Relaxed structures: InGaTe2

Films of InGaTe2 with (101) faces were cut to different thicknesses. Each has the bulk's composition, and bare surfaces. The in-plane lattice was held at the bulk's, and all atoms relaxed.

InGaTe2 (I4/mcm), relaxed in PBEsol:
{"group": "I4/mcm", "cell": {"a": 8.264, "c": 6.678}, "sites": [["Ga", "4b", 0, 0.5, 0.25], ["In", "4a", 0, 0, 0.25], ["Te", "8h", 0.1767, 0.3233, 0.5]]}

The (101) surface of InGaTe2 (I4/mcm), 5.2 Å film, relaxed in PBEsol:
8
Lattice="6.7301 0 0 -1.6563 6.5231 0 0 0 16.3584" pbc="T T F"
Te 2.527 1.847 6.522
Te 4.163 5.613 6.861
In 0.225 4.189 7.262
Ga 0.795 0.701 8.145
Ga 4.175 0.669 8.214
In 3.087 3.704 9.096
Te 5.88 2.28 9.498
Te 0.786 6.046 9.837

The (101) surface of InGaTe2 (I4/mcm), 7.8 Å film, relaxed in PBEsol:
12
Lattice="6.7301 0 0 -1.6563 6.5231 0 0 0 18.9553" pbc="T T F"
Te 2.329 1.614 6.399
In 0.744 5.038 6.891
Ga 4.588 1.157 7.313
Te 4.183 5.401 7.278
Te 5.857 2.57 9.085
Ga -0.018 0.085 9.478
In 2.461 3.271 9.478
Te 0.945 6.391 9.87
Ga -0.112 4.813 11.642
Te 4.101 5.465 11.677
In 4.596 2.042 12.065
Te 0.887 2.736 12.557

The (101) surface of InGaTe2 (I4/mcm), 10.4 Å film, relaxed in PBEsol:
16
Lattice="6.7301 0 0 -1.6563 6.5231 0 0 0 21.5523" pbc="T T F"
Te 2.399 1.66 6.314
In 0.696 5.131 6.954
Te 4.187 5.414 7.244
Ga 4.641 1.192 7.3
Te 5.765 2.574 9.174
In 2.365 3.26 9.191
Ga 6.678 0.087 9.484
Te 0.903 6.468 9.924
Te 4.066 5.371 11.628
Ga -0.053 5.229 12.069
In 4.261 2.056 12.361
Te 0.861 2.742 12.378
Ga 1.984 4.124 14.252
Te 0.782 6.425 14.308
In 5.929 0.185 14.598
Te 4.226 3.656 15.238

The (101) surface of InGaTe2 (I4/mcm), 13.0 Å film, relaxed in PBEsol:
20
Lattice="6.7301 0 0 -1.6563 6.5231 0 0 0 24.1493" pbc="T T F"
Te 2.421 1.605 6.27
In 0.704 5.098 6.948
Ga 4.627 1.128 7.316
Te 4.215 5.375 7.251
Te 5.797 2.548 9.121
In 2.348 3.271 9.14
Ga 6.689 0.053 9.498
Te 0.915 6.434 9.905
Te 4.051 5.473 11.684
In 4.198 2.087 12.075
Ga -0.072 5.25 12.075
Te 0.785 2.778 12.465
Te 0.832 6.498 14.245
Ga 1.613 4.002 14.651
In 5.8 0.586 15.009
Te 4.251 3.751 15.029
Ga 3.163 2.267 16.833
Te 0.651 2.913 16.899
In -0.41 5.965 17.201
Te 4.168 0.246 17.88
